Crystal record: Cr3MoO12 (P4mm)

Cr3MoO12 was derived from W3MoO12 (P4mm; itself made from WO3 by substitution) by replacing W by Cr.

Method
The geometry is from PBEsol (VASP, 520 eV cutoff) under symmetry constraints. Values from the machine-learned potential PET-MAD-S 1.6 follow a separate relaxation.

Computing times, on virtual CPUs of a shared server
Method | k-points | One run
PBEsol (VASP) | 6×6×4 | 3.2 min on 4 CPUs
PET-MAD-S 1.6 | n/a | under 1 s on 1 CPU
One run is the wall time to compute the 16-atom cell from scratch, at fixed geometry with those k-points, plus any analysis of its bands, orbitals and charges, which differs between methods.

The cell's proportions changed by 23% as it relaxed. A machine-learned potential finds that this structure, once disturbed, distorts and gains at least 101 meV per atom. The density of states is a broadened average over interpolated bands, and can be 20% or more from the value at the Fermi level itself. The properties listed below are for a state with no moment on Cr.

Structure
The crystal is tetragonal, P4mm (No. 99), with a = 4.943 Å, c = 9.007 Å. Its sites are O 1b (1/2, 1/2, 0.264), 1a (0, 0, 0.214), 4d (0.250, 0.250, 0.995), 1b (1/2, 1/2, 0.777), 1a (0, 0, 0.734), 4d (0.243, 0.243, 0.506); Mo 1b (1/2, 1/2, 0.452); Cr 1a (0, 0, 0.040), 1b (1/2, 1/2, 0.952), 1a (0, 0, 0.560).

Properties
Method | Formation energy (eV/atom) | Volume per atom (Å³) | Density of states within 0.4 eV of E_F (states/eV per atom)
PBEsol | −1.618 | 13.75 | 0.18
PET-MAD-S 1.6 | n/a | 13.91 | n/a

It has no band gap in PBEsol, and the states at the Fermi level are mainly O p and Cr d. Local-orbital PBE in the program CP2K disagrees on the volume per atom, giving 15.23 Å³.

Stability
At 0 K, PET-MAD-S 1.6 finds it unstable, with imaginary vibration at the zone centre (down to 366i cm⁻¹).